Crystal record: CaNi2Nb2O7 (I4/mmm)

The starting structure is that of Li2CaTa2O7 (I4/mmm), with Li replaced by Ni, and Ta replaced by Nb.

Method
VASP relaxed the atoms and the lattice in PBE+U, with PBE PAW potentials (O, Ca_pv, Ni_pv, Nb_pv), a 520 eV cutoff, Gaussian smearing of 0.05 eV, U = 6.2 eV on Ni d and 6×6×6 k-points along the computed cell's own vectors. r2SCAN was run once at that geometry, with no U, from the same starting spins. The spins are collinear and spin–orbit coupling is left out, so no moment has an orbital part. An atom's moment is the part within a sphere round it, so the atoms' moments needn't add up to the cell's. In a test, such moments on V to Ni lay typically 0.2 to 0.4 μB from measured ordered moments. In a test, a search of spin orders like the one below ended with antiparallel spins for three in four known antiferromagnets, and with parallel ones for seven in eight ferromagnets.

Computing times, on virtual CPUs of a shared server
Method | k-points | Work | Runs | Total CPU time
PBE+U (VASP) | 6×6×6 | 1 cell of 12 atoms, relaxed | 9 | 5.7 h
r2SCAN (VASP) | 6×6×6 | 1 cell of 12 atoms, fixed geometry | 1 | 63 min
A total includes any relaxation, mostly from another method's geometry, and further runs for band edges, spin states, other properties or references, whose cells and meshes can differ.

A machine-learned potential finds that the relaxed structure, once disturbed, distorts and gains about 14 meV per atom or more. In a metal, r2SCAN tends to overstate moments. The PBE+U formation energy is against the pure elements, each relaxed by the same method but with no U on Ni. It includes the fitted corrections of Wang et al. (2021) that the Materials Project uses: −0.687 eV for each O and −2.541 eV for each Ni. In a test on known compounds, such values lay typically 0.05 eV per atom from measured enthalpies, and over 0.18 in one case of ten. It doesn't show whether the crystal is stable against other compounds.

Results
Property | Method and value
Net spin moment of the 12-atom cell | PBE+U gives 2.11 μB, r2SCAN gives 2.53 μB
Formation energy | PBE+U gives −2.326 eV/atom
Volume | PBE+U gives 12.59 Å³ per atom

In PBE+U the state given has parallel spins, and no gap or one of under 0.1 eV. Its spins started with sizes of 3 μB on Ni and 0.6 μB on Nb. The crystal was first relaxed from a start with parallel spins, and two other patterns of signs were then tried at that geometry. The first state is the one given. The nearest other had antiparallel spins that cancel, and lay 2 meV per atom of Ni above it. So small a difference leaves the true order open. The relaxation kept the symmetry of the atoms and their starting spins. Any distortions of under 0.02 Å were then averaged out.

Structure
The crystal is tetragonal, I4/mmm (No. 139), with a = 3.981 Å, c = 19.066 Å. These and the sites are of the conventional cell, and the computed one has 12 atoms.

Element | Site | Position | Spin moment in PBE+U (μB) | Spin moment in r2SCAN (μB)
O | 8g | 0, 1/2, 0.0943 | 0.00 | 0.00
O | 4e | 0, 0, 0.2885 | 0.02 | 0.06
O | 2b | 0, 0, 1/2 | 0.00 | 0.00
Ca | 2a | 0, 0, 0 | 0.00 | 0.00
Ni | 4d | 0, 1/2, 1/4 | 1.01 | 1.10
Nb | 4e | 0, 0, 0.3926 | 0.01 | 0.11